Relaxed structures from a DFT study of a vacancy on Zr's site in ZrO2 (P21/c)

They can include metastable forms, forms that only their symmetry keeps from distorting, and reference structures, such as a clean host or a free molecule. Many lattices were held, and may come from another functional.

A supercell with the defect (48 O and 23 Zr atoms, charge -4), relaxed in r2SCAN:
71
Lattice="6.0116 -5.229 -5.2649 6.0116 5.229 -5.2649 9.4467 0 5.2437" pbc="T T T"
O 11.156 1.463 -7.865
O 11.713 -1.472 -7.725
O 8.468 0.813 -7.052
Zr 15.279 -0.211 -6.887
Zr 10.325 -0.197 -6.84
O 13.638 0.837 -6.787
Zr 12.474 2.35 -6.388
Zr 7.332 2.422 -6.356
Zr 7.382 -2.888 -6.271
O 14.249 -1.825 -6.1
O 9.108 -1.733 -6.129
O 9.119 3.436 -6.123
O 16.082 1.29 -5.372
O 10.935 1.231 -5.325
O 6.193 3.858 -5.296
O 16.537 -1.267 -5.152
O 6.264 -1.256 -5.15
O 11.444 -1.267 -5.14
O 8.086 -3.33 -4.434
O 8.074 1.774 -4.425
O 13.195 1.843 -4.337
Zr 9.777 -2.406 -4.194
Zr 14.999 -2.407 -4.161
Zr 14.98 2.842 -4.179
Zr 4.76 -2.5 -4.147
Zr 9.828 2.872 -4.143
Zr 6.914 0.218 -3.747
Zr 12.057 0.229 -3.734
Zr 17.206 0.222 -3.741
O 8.697 -0.79 -3.471
O 13.818 -0.841 -3.492
O 18.946 -0.831 -3.52
O 8.794 4.348 -3.441
O 5.348 1.296 -2.766
O 15.611 1.361 -2.753
O 10.497 -3.871 -2.747
O 10.479 1.359 -2.724
O 16.108 -1.366 -2.522
O 5.899 -1.337 -2.536
O 10.984 -1.332 -2.508
O 11.1 3.87 -2.528
O 12.812 -4.362 -1.809
O 2.548 0.831 -1.803
O 7.657 0.852 -1.79
O 12.81 0.86 -1.794
Zr 4.28 -0.252 -1.549
Zr 9.406 -0.211 -1.533
Zr 14.554 -0.242 -1.527
Zr 11.635 -2.844 -1.107
Zr 6.46 2.401 -1.109
Zr 11.647 2.426 -1.107
O 8.239 -1.752 -0.842
O 13.342 -1.719 -0.848
O 13.322 3.536 -0.839
O 15.079 -3.844 -0.274
O 15.206 1.235 -0.129
O 4.914 1.257 -0.121
O 10.074 1.271 -0.119
O 5.408 -1.256 0.095
O 10.56 -1.246 0.092
O 12.373 -3.465 0.825
O 12.419 1.766 0.819
O 7.23 1.76 0.86
Zr 14.194 2.905 1.077
Zr 6.052 0.211 1.549
Zr 11.268 0.219 1.5
O 12.993 -0.887 1.777
O 7.837 -0.817 1.788
O 9.689 1.317 2.469
O 10.167 -1.351 2.68
Zr 8.6 -0.202 3.75

A supercell with the defect (96 O and 47 Zr atoms, charge -4), relaxed in r2SCAN:
143
Lattice="-4.2939 10.4579 -5.2507 -4.2939 -10.4579 -5.2507 -6.8705 0 10.5227" pbc="T T T"
O -8.908 -1.485 -7.702
O -6.94 -4.386 -7.062
Zr -10.272 -0.198 -6.82
O -7.003 0.819 -6.729
Zr -8.129 -2.846 -6.376
Zr -8.142 2.361 -6.367
O -6.366 -1.832 -6.09
O -6.367 3.474 -6.09
O -4.691 -9.071 -5.506
O -4.537 -3.957 -5.364
O -4.546 6.455 -5.366
O -9.708 1.256 -5.282
O -4.522 1.285 -5.35
O -9.19 -1.266 -5.114
O -7.375 -3.481 -4.395
O -7.364 6.998 -4.418
O -7.439 1.855 -4.298
Zr -10.768 -2.387 -4.155
Zr -5.629 -2.393 -4.165
Zr -5.639 2.812 -4.158
Zr -5.571 8.122 -4.157
Zr -5.55 -7.719 -4.133
Zr -8.514 -5.032 -3.719
Zr -3.387 -5.001 -3.734
Zr -8.549 0.233 -3.713
Zr -3.401 0.212 -3.742
Zr -3.388 5.437 -3.743
Zr -8.524 5.464 -3.735
O -6.8 -0.837 -3.472
O -6.785 4.401 -3.468
O -6.79 -6.116 -3.438
O -11.934 -0.852 -3.446
O -4.963 6.507 -2.763
O -10.106 -3.889 -2.74
O -4.971 -3.878 -2.743
O -4.993 1.327 -2.743
O -10.132 1.355 -2.692
O -5.174 -8.988 -2.577
O -4.423 -6.538 -2.524
O -9.629 -1.353 -2.503
O -4.499 -1.349 -2.518
O -4.489 3.847 -2.519
O -9.623 3.885 -2.51
O -7.792 -4.392 -1.781
O -2.639 -4.347 -1.793
O -12.943 0.834 -1.778
O -2.671 0.864 -1.82
O -7.796 6.079 -1.784
O -7.823 0.823 -1.75
Zr -6.036 -5.466 -1.541
Zr -11.214 -0.232 -1.498
Zr -6.062 -0.218 -1.523
Zr -6.043 5.008 -1.538
Zr -8.98 -2.85 -1.097
Zr -3.814 -2.821 -1.09
Zr -8.986 2.399 -1.076
Zr -3.802 2.388 -1.097
Zr -8.949 7.637 -1.085
O -12.351 -1.803 -0.851
O -7.225 -6.99 -0.815
O -7.226 -1.785 -0.845
O -2.18 -1.671 -0.807
O -7.225 3.454 -0.845
O -2.126 3.518 -0.816
O -7.237 8.71 -0.806
O -10.515 -4.003 -0.114
O -5.4 -3.958 -0.112
O -10.55 1.256 -0.082
O -5.407 1.268 -0.116
O -10.543 6.506 -0.097
O -5.399 6.491 -0.119
O -10.056 -6.516 0.138
O -4.92 -6.479 0.113
O -10.044 -1.275 0.109
O -4.937 -1.259 0.118
O -10.034 3.974 0.114
O -4.922 3.966 0.117
O -13.38 -3.497 0.834
O -8.232 -3.469 0.845
O -8.232 1.763 0.846
O -3.096 1.764 0.839
O -8.223 6.982 0.846
O -8.223 -8.682 0.853
O -13.4 1.924 0.86
Zr -6.472 -7.621 1.118
Zr -11.651 -2.368 1.134
Zr -6.49 -2.401 1.103
Zr -11.702 2.811 1.101
Zr -6.489 2.828 1.1
Zr -4.242 0.22 1.533
Zr -9.413 5.444 1.549
Zr -9.412 -5.022 1.551
Zr -9.426 0.204 1.554
O -7.645 -6.06 1.792
O -12.667 -0.88 1.822
O -7.64 -0.839 1.781
O -2.536 -0.85 1.797
O -7.655 4.371 1.791
O -12.768 4.46 1.79
O -10.983 -3.891 2.536
O -5.81 -3.875 2.514
O -10.97 1.354 2.546
O -5.835 1.351 2.508
O -10.972 6.603 2.535
O -10.358 -1.367 2.75
O -5.344 -1.355 2.741
O -5.339 3.872 2.749
O -10.461 9.126 2.701
O -10.491 -6.589 2.767
O -10.485 3.892 2.772
O -8.648 -4.358 3.47
O -3.548 0.821 3.484
O -8.633 0.87 3.458
O -8.658 6.059 3.466
Zr -12.222 -0.205 3.648
Zr -6.904 -5.442 3.739
Zr -6.906 -0.216 3.724
Zr -12.068 5.004 3.749
Zr -6.927 5.003 3.738
Zr -12.067 -5.471 3.756
Zr -9.844 -2.81 4.16
Zr -9.846 2.382 4.171
Zr -4.66 2.384 4.154
Zr -9.859 7.666 4.182
Zr -9.824 -8.122 4.269
O -8.049 -6.978 4.383
O -8.071 -1.749 4.431
O -8.081 3.462 4.439
O -6.238 1.262 5.133
O -11.003 9.073 5.23
O -10.922 -6.465 5.383
O -10.935 -1.269 5.377
O -5.755 -1.262 5.358
O -10.906 3.945 5.385
O -9.088 -3.441 6.1
O -9.06 1.728 6.086
Zr -7.341 -2.379 6.365
Zr -7.325 2.818 6.381
Zr -5.097 0.218 6.781
O -8.525 -0.867 7.072
O -8.517 4.338 7.07
O -6.661 1.318 7.738
Zr -7.744 -0.203 9.028

A supercell with the defect (48 O and 23 Zr atoms, charge -4), relaxed in HSE06:
71
Lattice="5.9601 -5.2327 -5.182 5.9601 5.2327 -5.182 9.4124 0 5.2144" pbc="T T T"
O 11.075 1.462 -7.746
O 11.613 -1.493 -7.615
O 8.384 0.786 -6.931
Zr 15.162 -0.21 -6.761
Zr 10.248 -0.198 -6.745
O 13.504 0.787 -6.605
Zr 12.381 2.347 -6.281
Zr 7.269 2.422 -6.262
Zr 7.316 -2.888 -6.176
O 9.051 -1.763 -6.057
O 14.169 -1.868 -6.019
O 9.055 3.414 -6.046
O 15.971 1.284 -5.255
O 10.853 1.228 -5.23
O 6.133 3.851 -5.224
O 6.2 -1.256 -5.086
O 11.359 -1.265 -5.062
O 16.422 -1.268 -5.053
O 8.005 -3.295 -4.333
O 7.991 1.799 -4.33
O 13.08 1.879 -4.218
Zr 4.708 -2.503 -4.094
Zr 9.708 -2.409 -4.123
Zr 14.895 -2.416 -4.074
Zr 14.874 2.837 -4.089
Zr 9.752 2.871 -4.069
Zr 6.862 0.208 -3.688
Zr 11.98 0.226 -3.665
Zr 17.096 0.215 -3.646
O 18.843 -0.81 -3.45
O 8.652 -0.765 -3.434
O 13.746 -0.814 -3.441
O 8.756 4.383 -3.403
O 10.425 -3.871 -2.679
O 5.305 1.289 -2.716
O 10.409 1.359 -2.659
O 15.516 1.363 -2.669
O 16.005 -1.373 -2.454
O 5.847 -1.346 -2.504
O 10.91 -1.339 -2.463
O 11.024 3.864 -2.475
O 2.506 0.806 -1.761
O 12.714 -4.398 -1.73
O 7.584 0.814 -1.726
O 12.711 0.826 -1.719
Zr 4.244 -0.251 -1.525
Zr 9.344 -0.213 -1.495
Zr 14.463 -0.242 -1.473
Zr 11.562 -2.847 -1.065
Zr 6.418 2.4 -1.085
Zr 11.574 2.423 -1.065
O 8.207 -1.794 -0.842
O 13.276 -1.75 -0.829
O 13.26 3.499 -0.824
O 14.993 -3.856 -0.216
O 15.12 1.226 -0.079
O 4.884 1.251 -0.104
O 10.012 1.262 -0.084
O 5.374 -1.259 0.093
O 10.494 -1.248 0.108
O 12.284 -3.444 0.868
O 7.167 1.791 0.891
O 12.329 1.784 0.86
Zr 14.109 2.89 1.1
Zr 6.021 0.203 1.544
Zr 11.202 0.212 1.514
O 12.933 -0.866 1.772
O 7.816 -0.788 1.755
O 9.639 1.32 2.473
O 10.111 -1.357 2.668
Zr 8.56 -0.203 3.728

A supercell with the defect (48 O and 23 Zr atoms, charge -4), relaxed in PBEsol:
71
Lattice="5.9911 -5.2155 -5.237 5.9911 5.2155 -5.237 9.3928 0 5.191" pbc="T T T"
O 11.111 1.451 -7.837
O 11.678 -1.469 -7.71
O 8.432 0.793 -7.01
Zr 15.22 -0.219 -6.866
Zr 10.29 -0.207 -6.818
O 13.564 0.8 -6.735
Zr 12.415 2.332 -6.37
Zr 7.347 -2.888 -6.25
Zr 7.299 2.406 -6.331
O 9.077 -1.751 -6.125
O 14.197 -1.849 -6.109
O 9.084 3.412 -6.115
O 16.003 1.281 -5.363
O 10.876 1.225 -5.309
O 6.176 3.847 -5.279
O 16.465 -1.262 -5.164
O 6.245 -1.252 -5.143
O 11.397 -1.265 -5.141
O 8.039 -3.31 -4.408
O 8.03 1.784 -4.399
O 13.124 1.853 -4.319
Zr 9.737 -2.399 -4.191
Zr 14.933 -2.401 -4.169
Zr 14.913 2.836 -4.184
Zr 4.745 -2.488 -4.139
Zr 9.788 2.87 -4.139
Zr 6.879 0.22 -3.741
Zr 11.997 0.23 -3.737
Zr 17.122 0.223 -3.75
O 8.663 -0.775 -3.487
O 13.761 -0.826 -3.516
O 18.861 -0.823 -3.547
O 8.763 4.363 -3.46
O 5.314 1.292 -2.756
O 15.532 1.356 -2.761
O 10.44 -3.862 -2.745
O 10.421 1.353 -2.724
O 16.038 -1.368 -2.549
O 5.876 -1.342 -2.547
O 10.936 -1.336 -2.528
O 11.052 3.853 -2.544
O 12.742 -4.371 -1.812
O 2.528 0.81 -1.791
O 7.608 0.825 -1.783
O 12.741 0.838 -1.8
Zr 4.263 -0.261 -1.557
Zr 14.488 -0.25 -1.554
Zr 9.364 -0.221 -1.549
Zr 11.572 -2.846 -1.127
Zr 6.42 2.384 -1.121
Zr 11.583 2.407 -1.127
O 8.204 -1.773 -0.876
O 13.282 -1.733 -0.888
O 13.261 3.509 -0.878
O 14.999 -3.842 -0.299
O 15.121 1.228 -0.156
O 4.879 1.246 -0.13
O 10.014 1.26 -0.136
O 5.387 -1.257 0.067
O 10.511 -1.246 0.056
O 12.303 -3.446 0.803
O 7.179 1.772 0.848
O 12.347 1.77 0.794
Zr 14.122 2.895 1.032
Zr 6.009 0.212 1.518
Zr 11.202 0.219 1.462
O 12.928 -0.876 1.719
O 7.799 -0.801 1.736
O 9.628 1.313 2.434
O 10.114 -1.353 2.627
Zr 8.552 -0.209 3.697
